Monoclinic HfPtS2Se2 from first principles

The starting structure is that of HfSSe (P3m1), with half of the Hf replaced by Pt in one ordered arrangement.

How was it computed?
The geometry is from rev-vdW-DF2 (VASP, 450 eV cutoff) under symmetry constraints. Single-point runs followed with the hybrid HSE06@PBE (GPAW) and r2SCAN (VASP).

Computing times, on virtual CPUs of a shared server
Method | k-points | One run
rev-vdW-DF2 (VASP) | 4×7×4 | not given
r2SCAN (VASP) | 4×7×4 | not given
HSE06@PBE (GPAW) | 3×4×2 | 60 s on 2 CPUs
One run is the wall time to compute the 6-atom cell from scratch, at fixed geometry with those k-points, plus any analysis of its bands, orbitals and charges, which differs between methods.

Spin-orbit coupling is left out of the properties listed below, though the crystal holds Pt. The formation energy's elemental references include the S8 molecule.

Where are the atoms?
The crystal is monoclinic (Pm). Its primitive cell in extended XYZ format, in Å:
6
Lattice="5.9227 0 0.0287 0 -3.6632 0 -0.0293 0 -5.9779" pbc="T T T"
S 1.666 -1.832 -0.981
S 1.229 0 -3.844
Se 4.297 0 -2.061
Se 4.45 -1.832 -4.922
Hf 0.157 0 -0.213
Pt 5.895 -1.832 -2.839

Hf has 3 S at 2.49 to 2.59 and 3 Se at 2.59 to 2.73 Å; Pt has 3 S at 2.43 to 2.54 and 3 Se at 2.54 to 2.55 Å.

What is known of its stability?
At 0 K, local-orbital optB88-vdW in the program CP2K finds no imaginary vibration at the zone centre.

What does the calculation predict?
Band gap (eV): rev-vdW-DF2 gives 0.50, HSE06@PBE gives 1.00, r2SCAN gives 0.69
Formation energy (eV/atom): rev-vdW-DF2 gives −0.917
Volume per atom (Å³): rev-vdW-DF2 gives 21.62
Harmonic-mean electron mass (m_e): rev-vdW-DF2 gives 0.516, r2SCAN gives 0.511
Harmonic-mean hole mass (m_e): rev-vdW-DF2 gives 0.80, r2SCAN gives 0.81

In rev-vdW-DF2 the gap is indirect; the valence edge is mainly Se p and S p.